Relaxed structures: LiBaBi

Films of LiBaBi with (100) faces were cut to different thicknesses. Each has the bulk's composition, and bare surfaces. Indices refer to the conventional cell of the ordered crystal (P4/nmm). The in-plane lattice was held at the bulk's, and all atoms relaxed.

LiBaBi (P4/nmm), relaxed in PBEsol:
{"group": "P4/nmm", "origin": 2, "cell": {"a": 4.978, "c": 7.622}, "sites": [["Ba", "2c", 0.25, 0.25, 0.6874], ["Bi", "2c", 0.25, 0.25, 0.2116], ["Li", "2a", 0.25, 0.75, 0]]}

The (100) surface of LiBaBi (P4/nmm), 7.5 Å film, relaxed in PBEsol:
9
Lattice="4.9782 0 0 0 7.6219 0 0 0 17.9781" pbc="T T F"
Li 2.489 1.076 5.472
Bi 0 1.298 6.481
Ba 0 5.06 6.617
Ba 2.489 1.899 8.989
Bi 2.489 5.579 8.989
Li 0 7.372 8.989
Ba 0 5.06 11.361
Bi 0 1.298 11.497
Li 2.489 1.076 12.506

The (100) surface of LiBaBi (P4/nmm), 10.0 Å film, relaxed in PBEsol:
12
Lattice="4.9782 0 0 0 7.6219 0 0 0 20.4671" pbc="T T F"
Li 2.489 0.618 6.448
Ba 0 5.347 6.555
Bi 0 1.803 6.677
Bi 2.489 6.106 8.812
Li 0 0.113 9.017
Ba 2.489 2.487 9.104
Ba 0 5.135 11.363
Li 2.489 7.509 11.45
Bi 0 1.516 11.656
Bi 2.489 5.819 13.79
Ba 2.489 2.275 13.912
Li 0 7.004 14.019

The (100) surface of LiBaBi (P4/nmm), 12.4 Å film, relaxed in PBEsol:
15
Lattice="4.9782 0 0 0 7.6219 0 0 0 22.9562" pbc="T T F"
Li 2.489 1.273 5.422
Bi 0 1.454 6.473
Ba 0 5.317 6.606
Ba 2.489 2.076 8.892
Bi 2.489 5.738 8.977
Li 0 7.427 9.095
Bi 0 1.35 11.478
Ba 0 4.909 11.478
Li 2.489 7.374 11.478
Li 0 7.427 13.861
Bi 2.489 5.738 13.98
Ba 2.489 2.076 14.064
Ba 0 5.317 16.35
Bi 0 1.454 16.484
Li 2.489 1.273 17.534

The (100) surface of LiBaBi (P4/nmm), 14.9 Å film, relaxed in PBEsol:
18
Lattice="4.9782 0 0 0 7.6219 0 0 0 25.4452" pbc="T T F"
Li 2.489 1.623 5.435
Bi 0 1.792 6.487
Ba 0 5.639 6.602
Ba 2.489 2.388 8.91
Bi 2.489 6.058 8.963
Li 0 0.124 9.099
Li 2.489 0.031 11.486
Bi 0 1.635 11.513
Ba 0 5.223 11.462
Bi 2.489 5.987 13.932
Ba 2.489 2.399 13.984
Li 0 7.591 13.96
Li 2.489 7.498 16.346
Bi 0 1.564 16.482
Ba 0 5.234 16.535
Ba 2.489 1.982 18.844
Bi 2.489 5.83 18.958
Li 0 5.999 20.01
